Relaxed structures: Ba2TiSnO6

In Ba2TiSnO6, one Ti atom in 4 was replaced by Zr or Bi. All runs used one cell of 40 atoms, in which the atoms and the lattice relaxed.

Zr substituting for Ti in Ba2TiSnO6 (Amm2), 1 in 4, relaxed in PBEsol (VASP):
{"group": "Fmm2", "cell": {"a": 11.619, "b": 16.263, "c": 11.635}, "sites": [["Ba", "8c", 0, 0.1229, 0.2482], ["Ba", "8c", 0, 0.1234, 0.7507], ["Ba", "16e", 0.2479, 0.1229, 0.0002], ["O", "8c", 0, 0.1201, 0.9939], ["O", "8c", 0, 0.1262, 0.4976], ["O", "8d", 0.1198, 0, 0.1159], ["O", "8d", 0.1281, 0, 0.3674], ["O", "8d", 0.1287, 0, 0.8672], ["O", "8d", 0.1298, 0, 0.625], ["O", "16e", 0.1251, 0.2484, 0.1232], ["O", "16e", 0.1252, 0.2488, 0.8728], ["O", "16e", 0.2491, 0.1207, 0.2466], ["Sn", "8b", 0.25, 0.25, 0.2483], ["Sn", "8c", 0, 0.248, 0.998], ["Ti", "4a", 0, 0, 0.0122], ["Ti", "8d", 0.2423, 0, 0.7567], ["Zr", "4a", 0, 0, 0.4988]]}

Bi substituting for Ti in Ba2TiSnO6 (Amm2), 1 in 4, relaxed in PBEsol (VASP):
{"group": "Fmm2", "cell": {"a": 11.687, "b": 16.371, "c": 11.704}, "sites": [["Ba", "8c", 0, 0.1237, 0.2477], ["Ba", "8c", 0, 0.1242, 0.7512], ["Ba", "16e", 0.2473, 0.1236, 0.0006], ["Bi", "4a", 0, 0, 0.4979], ["O", "8c", 0, 0.1195, 0.9934], ["O", "8c", 0, 0.1311, 0.4982], ["O", "8d", 0.119, 0, 0.1148], ["O", "8d", 0.1283, 0, 0.8672], ["O", "8d", 0.1321, 0, 0.3625], ["O", "8d", 0.1348, 0, 0.6289], ["O", "16e", 0.1252, 0.2465, 0.1233], ["O", "16e", 0.1252, 0.2473, 0.8727], ["O", "16e", 0.2496, 0.1213, 0.2468], ["Sn", "8b", 0.25, 0.25, 0.2485], ["Sn", "8c", 0, 0.2452, 0.998], ["Ti", "4a", 0, 0, 0.0126], ["Ti", "8d", 0.2408, 0, 0.7573]]}
